Pb3S2Se (C2/m)

The starting structure is that of PbS (Fm-3m), with 1/3 of the S replaced by Se in one ordered arrangement.

PBE: plane-wave DFT (Quantum ESPRESSO), gave the structure
HSE06: hybrid DFT (VASP), at the PBE geometry
PET-MAD-S 1.6: machine-learned potential, relaxed for itself

Computing times, on virtual CPUs of a shared server
Method | k-points | One run
PBE (Quantum ESPRESSO) | 6×6×2 | 4.3 min on 8 CPUs
HSE06 (VASP) | 3×3×1 | not given
PET-MAD-S 1.6 | n/a | under 1 s on 1 CPU
One run is the wall time to compute the 12-atom cell from scratch, at fixed geometry with those k-points, plus any analysis of its bands, orbitals and charges, which differs between methods.

Spin-orbit coupling is left out of the properties listed below, though the crystal holds Pb. The formation energy's elemental references include the S8 molecule.

The crystal is monoclinic (C2/m). Its primitive cell in extended XYZ format, in Å:
12
Lattice="7.1177 -2.1456 -0.0087 7.1177 2.1456 -0.0087 -5.1899 0 11.0192" pbc="T T T"
S 6.44 0 6.405
S -1.238 0 2.791
S 10.283 0 8.21
S 2.605 0 4.597
Se 9.1 0 0.93
Se -0.054 0 10.072
Pb 0 0 0
Pb 1.288 0 7.289
Pb -2.595 0 5.51
Pb 7.758 0 3.713
Pb 3.948 0 1.929
Pb 5.097 0 9.073

Property | PBE | HSE06 | PET-MAD-S 1.6
Band gap (eV) | 0.45 | 0.95 | n/a
Formation energy (eV/atom) | −0.555 | n/a | −0.696
Volume per atom (Å³) | 28.03 | n/a | 27.67
Bulk modulus (GPa) | n/a | n/a | 53

In PBE the gap is direct; the valence edge is mainly S p, Se p and Pb s; the conduction edge is mainly Pb p.

At 0 K, PET-MAD-S 1.6 finds no imaginary vibration in a supercell of 48 atoms.